Trigonal SrMgCuGa from first principles

SrMgCuGa was derived from SrMgNiGa (R3m) by replacing Ni by Cu.

How was it computed?
Structure relaxed by r2SCAN in our DFT code. Relaxed separately: the hybrid HSE06 (our DFT code).

Computing times, on virtual CPUs of a shared AMD EPYC server
Method | k-points | One run
r2SCAN (our DFT code) | 11×11×11 | 82 s on 1 CPU
r2SCAN+SOC (our DFT code) | 11×11×11 | 1.7 min on 2 CPUs
HSE06 (our DFT code) | 9×9×9 | 47 s on 8 CPUs
HSE12 (our DFT code) | 9×9×9 | 57 s on 8 CPUs
One run is the wall time to compute the 4-atom cell from scratch, at fixed geometry with those k-points, plus any analysis of its bands, orbitals and charges, which differs between methods.

The plasma energy is the unscreened one, from the bands' slopes on the Fermi surface, which was sampled on a fine grid of its own, and not on the k-mesh. It is not the plasmon's energy, which is shifted by transitions between bands. Among metals that have been measured, Drude fits to optical data mostly come within 10% of such values for simple and noble metals. They are up to about 40% lower for transition metals and their compounds, and lower still for strongly correlated ones. The mean over directions is a root mean square, and can be far from the value in any one direction: here the values in the basal plane and along c differ by a factor of up to 1.7. The resistivity is only the part that phonons cause in a perfect, ordered crystal, by the Boltzmann equation with harmonic phonons and no thermal expansion. In tests, half of 74 compounds measured 1.1 to 2 times r2SCAN's value, or 1.2 to 2.1 times PBEsol's, in part from their defects. A quarter measured more, carbides often several times as much, and a few about a third less than was computed. The mean over directions is the inverse of the mean conductivity, and is near a polycrystal's value. HSE06 tends to make a metal's bands too wide and its moments too large, so a GGA is often nearer to measurement.

Where are the atoms?
The crystal is trigonal (R3m). Its primitive cell in JSON:
{"lattice_angstrom": [[-4.3793, 0.0, 0.0], [2.1896, -3.7926, 0.0], [2.1896, 1.2642, 5.8718]], "species": ["Mg", "Cu", "Ga", "Sr"], "fractional": [[0.6298, 0.8149, 0.4447], [0.073, 0.5365, 0.6094], [0.4181, 0.209, 0.6271], [0.0032, 0.0016, 0.0047]]}

What is known of its stability?
At 0 K, r2SCAN finds no imaginary vibration in a supercell of 256 atoms.

What does the calculation predict?
Property | r2SCAN | HSE06
Formation energy (eV/atom) | −0.209 | −0.195
Volume per atom (Å³) | 24.38 | 25.17
Resistivity from phonons at 300 K (mean over directions), in μΩ cm | 23.9 | n/a
Drude plasma energy (mean over directions), in eV | 4.72 | n/a

It has no band gap in r2SCAN. It has none in HSE06 or HSE12 either. Local-orbital LDA in the program SIESTA disagrees on the volume per atom, giving 22.54 Å³.